Relaxed structures: CsMgCl3

One point defect at a time was put into CsMgCl3: Cl vacancy; Cs vacancy. The perfect cell has 30 atoms. Its lattice was held, and the atoms relaxed.

A neutral Cs vacancy in CsMgCl3 (P63/mmc), 30-atom cell, spin-polarized, relaxed in PBE (VASP):
{"group": "R32", "cell": {"a": 12.899, "c": 18.776}, "sites": [["Cl", "9d", 0, 0.5131, 0], ["Cl", "9e", 0, 0.8211, 0.5], ["Cl", "18f", 0.0019, 0.8186, 0.1684], ["Cl", "18f", 0.0031, 0.5163, 0.3333], ["Cs", "6c", 0, 0, 0.3319], ["Cs", "9e", 0, 0.338, 0.5], ["Mg", "18f", 0.001, 0.6656, 0.75]]}
